Monoclinic Hf2SnSTe5 from first principles

This crystal was built from Hf2SnSSe5 (Cm; itself made from HfSe2 by substitution) by replacing Se by Te.

Method
We optimised the atoms and lattice with plane-wave rVV10 in our DFT code, keeping the symmetry. We then ran mTASK (VASP) on the result. For comparison we relaxed it with r2SCAN+D3(BJ) (our DFT code).

Computing times, on virtual CPUs of a shared AMD EPYC server
Method | k-points | One run
rVV10 (our DFT code) | 6×6×6 | 2.3 min on 1 CPU
mTASK (VASP) | 6×6×6 | not given
r2SCAN+D3(BJ) (our DFT code) | 6×6×6 | 75 s on 2 CPUs
N12-SX (VASP) | 3×3×3 | not given
HSE06+D3(BJ) (VASP) | 3×3×3 | not given
One run is the wall time to compute the 9-atom cell from scratch, at fixed geometry with those k-points, plus any analysis of its bands, orbitals and charges, which differs between methods.

The formation energy's elemental references include the S8 molecule. mTASK is a more strongly nonlocal form of the meta-GGA TASK, made for the gaps of low-dimensional materials. The density of states is a broadened average over interpolated bands, and can be 20% or more from the value at the Fermi level itself. The geometry comes from the rVV10 functional, which tends to make lattice constants too large, by up to about 3%.

Structure
The crystal is monoclinic (Cm). Its primitive cell in extended XYZ format, in Å:
9
Lattice="6.0811 3.6165 -0.0468 -6.0811 3.6165 -0.0468 0 -0.0028 6.4381" pbc="T T T"
S 0 0.217 1.44
Te -2.137 3.594 1.744
Te -3.866 2.474 4.715
Te 2.137 3.594 1.744
Te 0 2.244 4.606
Te 3.866 2.474 4.715
Sn 0 4.752 6.272
Hf 1.858 1.169 0.117
Hf -1.858 1.169 0.117

Properties
Property | rVV10 | mTASK | r2SCAN+D3(BJ)
Formation energy (eV/atom) | −0.632 | n/a | −0.780
Volume per atom (Å³) | 31.46 | n/a | 31.01
Bulk modulus (GPa) | n/a | n/a | 22
Density of states within 0.4 eV of E_F (states/eV per atom) | 0.55 | 0.39 | 0.35
Shear modulus (GPa) | n/a | n/a | 13

It has no band gap in rVV10, and the states at the Fermi level are mainly Te p.

Stability
At 0 K, r2SCAN+D3(BJ) finds no imaginary vibration at the zone centre.